Relaxed structures: IrCoPtAl

Films of IrCoPtAl with (110) faces were cut to different thicknesses. Each has the bulk's composition, and bare surfaces. The in-plane lattice was held at the bulk's, and all atoms relaxed.

IrCoPtAl (P4mm), spin-polarized, relaxed in r2SCAN:
{"group": "P4mm", "cell": {"a": 2.803, "c": 6.901}, "sites": [["Al", "1a", 0, 0, 0.5073], ["Co", "1a", 0, 0, 0.9896], ["Ir", "1b", 0.5, 0.5, 0.7463], ["Pt", "1b", 0.5, 0.5, 0.2567]]}

IrCoPtAl (P4mm), spin-polarized, relaxed in PBEsol:
{"group": "P4mm", "cell": {"a": 2.772, "c": 6.935}, "sites": [["Al", "1a", 0, 0, 0.5052], ["Co", "1a", 0, 0, 0.9897], ["Ir", "1b", 0.5, 0.5, 0.7527], ["Pt", "1b", 0.5, 0.5, 0.2524]]}

The (110) surface of IrCoPtAl (P4mm), 3.9 Å film, spin-polarized, relaxed in r2SCAN:
8
Lattice="6.9002 0 0 0 3.9635 0 0 0 14.9619" pbc="T T F"
Al 3.469 1.982 6.334
Pt 5.008 0 6.504
Ir 1.854 0 6.607
Co 0.019 1.982 6.684
Co 0.019 0 8.278
Ir 1.854 1.982 8.354
Pt 5.008 1.982 8.458
Al 3.469 0 8.628

The (110) surface of IrCoPtAl (P4mm), 3.9 Å film, spin-polarized, relaxed in PBEsol:
8
Lattice="6.9348 0 0 0 3.9199 0 0 0 14.9619" pbc="T T F"
Al 3.473 1.96 6.256
Pt 5.002 0 6.535
Ir 1.902 0 6.622
Co 0.026 1.96 6.796
Co 0.026 0 8.166
Ir 1.902 1.96 8.34
Pt 5.002 1.96 8.427
Al 3.473 0 8.706

The (110) surface of IrCoPtAl (P4mm), 5.9 Å film, spin-polarized, relaxed in r2SCAN:
12
Lattice="6.9002 0 0 0 3.9635 0 0 0 16.9239" pbc="T T F"
Al 3.423 1.982 6.278
Pt 5.043 0 6.526
Ir 1.829 0 6.591
Co 0.05 1.982 6.627
Co 0.024 0 8.462
Al 3.452 0 8.462
Ir 1.802 1.982 8.462
Pt 5.083 1.982 8.462
Ir 1.829 0 10.333
Co 0.05 1.982 10.297
Pt 5.043 0 10.398
Al 3.423 1.982 10.646

The (110) surface of IrCoPtAl (P4mm), 5.9 Å film, spin-polarized, relaxed in PBEsol:
12
Lattice="6.9348 0 0 0 3.9199 0 0 0 16.9239" pbc="T T F"
Al 3.439 1.96 6.258
Ir 1.803 0 6.615
Pt 5.09 0 6.555
Co 0.058 1.96 6.696
Co 0.037 0 8.462
Al 3.471 0 8.462
Ir 1.782 1.96 8.462
Pt 5.138 1.96 8.462
Co 0.058 1.96 10.228
Ir 1.803 0 10.309
Pt 5.09 0 10.369
Al 3.439 1.96 10.666

The (110) surface of IrCoPtAl (P4mm), 7.8 Å film, spin-polarized, relaxed in r2SCAN:
16
Lattice="6.9002 0 0 0 3.9635 0 0 0 18.8858" pbc="T T F"
Al 3.417 1.982 6.283
Ir 1.807 0 6.543
Pt 5.049 0 6.533
Co 0.044 1.982 6.584
Co 0.069 0 8.389
Al 3.417 0 8.431
Ir 1.784 1.982 8.45
Pt 5.112 1.982 8.472
Ir 1.784 0 10.436
Pt 5.112 0 10.414
Co 0.069 1.982 10.497
Al 3.417 1.982 10.455
Co 0.044 0 12.302
Ir 1.807 1.982 12.343
Pt 5.049 1.982 12.353
Al 3.417 0 12.603

The (110) surface of IrCoPtAl (P4mm), 7.8 Å film, spin-polarized, relaxed in PBEsol:
16
Lattice="6.9348 0 0 0 3.9199 0 0 0 18.8858" pbc="T T F"
Al 3.444 1.96 6.265
Ir 1.872 0 6.599
Pt 5.028 0 6.568
Co 0.056 1.96 6.653
Co 0.044 0 8.267
Al 3.45 0 8.479
Ir 1.687 1.96 8.499
Pt 5.224 1.96 8.495
Ir 1.687 0 10.387
Pt 5.224 0 10.391
Al 3.45 1.96 10.407
Co 0.044 1.96 10.619
Co 0.056 0 12.233
Ir 1.872 1.96 12.287
Pt 5.028 1.96 12.318
Al 3.444 0 12.621
